Relaxed structures: SrMg5

In SrMg5, one Sr atom in 9 was replaced by K or Zr. All runs used one cell of 54 atoms, in which the atoms and the lattice relaxed.

SrMg5 (P4/mmm), relaxed in r2SCAN:
{"group": "P4/mmm", "cell": {"a": 3.593, "c": 12.393}, "sites": [["Mg", "1d", 0.5, 0.5, 0.5], ["Mg", "2g", 0, 0, 0.3518], ["Mg", "2h", 0.5, 0.5, 0.2081], ["Sr", "1a", 0, 0, 0]]}

SrMg5 (P4/mmm), relaxed in PBEsol:
{"group": "P4/mmm", "cell": {"a": 3.576, "c": 12.3}, "sites": [["Mg", "1d", 0.5, 0.5, 0.5], ["Mg", "2g", 0, 0, 0.3499], ["Mg", "2h", 0.5, 0.5, 0.2047], ["Sr", "1a", 0, 0, 0]]}

SrMg5 (P4/mmm), relaxed in HSE06:
{"group": "P4/mmm", "cell": {"a": 3.611, "c": 12.417}, "sites": [["Mg", "1d", 0.5, 0.5, 0.5], ["Mg", "2g", 0, 0, 0.3507], ["Mg", "2h", 0.5, 0.5, 0.2068], ["Sr", "1a", 0, 0, 0]]}

K substituting for Sr in SrMg5 (P4/mmm), 1 in 9, relaxed in r2SCAN:
{"group": "P4/mmm", "cell": {"a": 10.773, "c": 12.438}, "sites": [["K", "1a", 0, 0, 0], ["Mg", "1d", 0.5, 0.5, 0.5], ["Mg", "2g", 0, 0, 0.3545], ["Mg", "2h", 0.5, 0.5, 0.2068], ["Mg", "4k", 0.1685, 0.1685, 0.5], ["Mg", "4o", 0.1673, 0.5, 0.5], ["Mg", "8r", 0.1683, 0.1683, 0.2117], ["Mg", "8r", 0.335, 0.335, 0.3515], ["Mg", "8s", 0, 0.3341, 0.3529], ["Mg", "8t", 0.1651, 0.5, 0.2071], ["Sr", "4j", 0.3341, 0.3341, 0], ["Sr", "4l", 0, 0.3289, 0]]}

K substituting for Sr in SrMg5 (P4/mmm), 1 in 9, relaxed in PBEsol:
{"group": "P4/mmm", "cell": {"a": 10.723, "c": 12.35}, "sites": [["K", "1a", 0, 0, 0], ["Mg", "1d", 0.5, 0.5, 0.5], ["Mg", "2g", 0, 0, 0.3534], ["Mg", "2h", 0.5, 0.5, 0.2034], ["Mg", "4k", 0.1687, 0.1687, 0.5], ["Mg", "4o", 0.1675, 0.5, 0.5], ["Mg", "8r", 0.1681, 0.1681, 0.2085], ["Mg", "8r", 0.335, 0.335, 0.3495], ["Mg", "8s", 0, 0.3341, 0.3512], ["Mg", "8t", 0.165, 0.5, 0.2038], ["Sr", "4j", 0.3339, 0.3339, 0], ["Sr", "4l", 0, 0.3293, 0]]}

K substituting for Sr in SrMg5 (P4/mmm), 1 in 9, relaxed in HSE06:
{"group": "P4/mmm", "cell": {"a": 10.834, "c": 12.463}, "sites": [["K", "1a", 0, 0, 0], ["Mg", "1d", 0.5, 0.5, 0.5], ["Mg", "2g", 0, 0, 0.354], ["Mg", "2h", 0.5, 0.5, 0.2056], ["Mg", "4k", 0.1688, 0.1688, 0.5], ["Mg", "4o", 0.1673, 0.5, 0.5], ["Mg", "8r", 0.1682, 0.1682, 0.2106], ["Mg", "8r", 0.3351, 0.3351, 0.3503], ["Mg", "8s", 0, 0.3342, 0.3519], ["Mg", "8t", 0.165, 0.5, 0.2058], ["Sr", "4j", 0.334, 0.334, 0], ["Sr", "4l", 0, 0.329, 0]]}

Zr substituting for Sr in SrMg5 (P4/mmm), 1 in 9, relaxed in r2SCAN:
{"group": "P4/mmm", "cell": {"a": 10.742, "c": 12.188}, "sites": [["Mg", "1d", 0.5, 0.5, 0.5], ["Mg", "2g", 0, 0, 0.3621], ["Mg", "2h", 0.5, 0.5, 0.2052], ["Mg", "4k", 0.1704, 0.1704, 0.5], ["Mg", "4o", 0.1712, 0.5, 0.5], ["Mg", "8r", 0.1536, 0.1536, 0.1999], ["Mg", "8r", 0.3304, 0.3304, 0.3431], ["Mg", "8s", 0, 0.3332, 0.3516], ["Mg", "8t", 0.1631, 0.5, 0.2053], ["Sr", "4j", 0.3324, 0.3324, 0], ["Sr", "4l", 0, 0.3282, 0], ["Zr", "1a", 0, 0, 0]]}

Zr substituting for Sr in SrMg5 (P4/mmm), 1 in 9, relaxed in PBEsol:
{"group": "P4/mmm", "cell": {"a": 10.702, "c": 12.095}, "sites": [["Mg", "1d", 0.5, 0.5, 0.5], ["Mg", "2g", 0, 0, 0.3606], ["Mg", "2h", 0.5, 0.5, 0.2028], ["Mg", "4k", 0.1705, 0.1705, 0.5], ["Mg", "4o", 0.1709, 0.5, 0.5], ["Mg", "8r", 0.1535, 0.1535, 0.1959], ["Mg", "8r", 0.3301, 0.3301, 0.3416], ["Mg", "8s", 0, 0.3327, 0.3496], ["Mg", "8t", 0.1633, 0.5, 0.2024], ["Sr", "4j", 0.3324, 0.3324, 0], ["Sr", "4l", 0, 0.3282, 0], ["Zr", "1a", 0, 0, 0]]}

Zr substituting for Sr in SrMg5 (P4/mmm), 1 in 9, relaxed in HSE06:
{"group": "P4/mmm", "cell": {"a": 10.799, "c": 12.196}, "sites": [["Mg", "1d", 0.5, 0.5, 0.5], ["Mg", "2g", 0, 0, 0.3631], ["Mg", "2h", 0.5, 0.5, 0.2033], ["Mg", "4k", 0.1713, 0.1713, 0.5], ["Mg", "4o", 0.1722, 0.5, 0.5], ["Mg", "8r", 0.1527, 0.1527, 0.199], ["Mg", "8r", 0.3306, 0.3306, 0.341], ["Mg", "8s", 0, 0.3336, 0.3511], ["Mg", "8t", 0.1627, 0.5, 0.2038], ["Sr", "4j", 0.3324, 0.3324, 0], ["Sr", "4l", 0, 0.3276, 0], ["Zr", "1a", 0, 0, 0]]}
